Relaxed structures: ScAlGa2N4

One point defect at a time was put into strained ScAlGa2N4: N vacancy (next to 6 Ga); Al-on-Ga antisite (site 1 of 2); Ga vacancy (site 2 of 2). The perfect cell has 32 atoms. Its lattice was held, and the atoms relaxed.

ScAlGa2N4 (R3m), under +0.8% of biaxial strain in the (0001) plane, relaxed in PBE (VASP):
{"group": "R3m", "cell": {"a": 3.068, "c": 29.508}, "sites": [["Al", "3a", 0, 0, 0.4987], ["Ga", "3a", 0, 0, 0.0007], ["Ga", "3a", 0, 0, 0.7509], ["N", "3a", 0, 0, 0.127], ["N", "3a", 0, 0, 0.3762], ["N", "3a", 0, 0, 0.6269], ["N", "3a", 0, 0, 0.8707], ["Sc", "3a", 0, 0, 0.2489]]}

A neutral N vacancy (next to 6 Ga) in ScAlGa2N4 (R3m), under +0.8% of biaxial strain in the (0001) plane, 32-atom cell, relaxed in PBE (VASP):
31
Lattice="3.0679 -5.3137 0 -3.0679 -5.3137 0 0 3.5425 -9.8358" pbc="T T T"
Ga -1.533 -4.431 -9.812
N -0.082 -3.463 -8.569
N 1.427 -0.851 -8.568
N -0.052 1.803 -8.566
Ga 0.177 -5.417 -7.482
Ga -1.52 -2.746 -7.292
Ga 1.521 -2.649 -7.349
Ga 0.082 0.032 -7.292
N -0.003 -7.072 -6.11
N -1.579 -4.403 -6.053
N 1.519 -4.436 -6.111
N -0.022 -1.761 -6.102
Al -1.52 -6.181 -4.959
Al -0.01 -3.567 -4.959
Al -1.539 -0.885 -4.953
Al 0.001 1.77 -4.936
N 1.536 -2.66 -3.85
N -0.002 -5.314 -3.836
N -1.538 -2.651 -3.826
N -0.008 -0.002 -3.826
Sc -0.001 -7.086 -2.501
Sc -1.537 -4.428 -2.501
Sc 1.534 -4.429 -2.501
Sc -0.001 -1.772 -2.514
N 1.545 -6.208 -1.172
N 0.003 -8.86 -1.143
N -1.533 -6.19 -1.148
N -0.01 -3.552 -1.147
Ga 0.061 -5.351 -0.028
Ga -1.515 -2.656 -0.005
Ga 0.007 -0.021 -0.006

A neutral Al-on-Ga antisite (site 1 of 2) in ScAlGa2N4 (R3m), under +0.8% of biaxial strain in the (0001) plane, 32-atom cell, relaxed in PBE (VASP):
{"group": "R3m", "cell": {"a": 6.136, "c": 29.508}, "sites": [["Al", "3a", 0, 0, 0.5014], ["Al", "3a", 0, 0, 0.9988], ["Al", "9b", 0.0003, 0.5001, 0.5013], ["Ga", "3a", 0, 0, 0.2496], ["Ga", "9b", 0.0001, 0.5001, 0.9993], ["Ga", "9b", 0.1668, 0.3336, 0.5826], ["N", "3a", 0, 0, 0.1295], ["N", "3a", 0, 0, 0.373], ["N", "3a", 0, 0, 0.624], ["N", "3a", 0, 0, 0.8729], ["N", "9b", 0.0002, 0.5001, 0.8732], ["N", "9b", 0.0062, 0.5031, 0.6246], ["N", "9b", 0.167, 0.334, 0.4625], ["N", "9b", 0.1701, 0.3402, 0.7057], ["Sc", "3a", 0, 0, 0.7502], ["Sc", "9b", 0.0003, 0.5002, 0.751]]}

A neutral Ga vacancy (site 2 of 2) in ScAlGa2N4 (R3m), under +0.8% of biaxial strain in the (0001) plane, 32-atom cell, spin-polarized, relaxed in PBE (VASP):
{"group": "R3m", "cell": {"a": 6.136, "c": 29.508}, "sites": [["Al", "3a", 0, 0, 0.5006], ["Al", "9b", 0.1721, 0.3441, 0.8373], ["Ga", "3a", 0, 0, 0.001], ["Ga", "9b", 0.0017, 0.5008, 0.248], ["Ga", "9b", 0.0062, 0.5031, 0.9966], ["N", "3a", 0, 0, 0.1301], ["N", "3a", 0, 0, 0.3725], ["N", "3a", 0, 0, 0.6242], ["N", "3a", 0, 0, 0.8724], ["N", "9b", 0.0005, 0.5002, 0.1288], ["N", "9b", 0.0018, 0.5009, 0.374], ["N", "9b", 0.0196, 0.5098, 0.6259], ["N", "9b", 0.1749, 0.3497, 0.2045], ["Sc", "3a", 0, 0, 0.752], ["Sc", "9b", 0.1668, 0.3337, 0.0844]]}
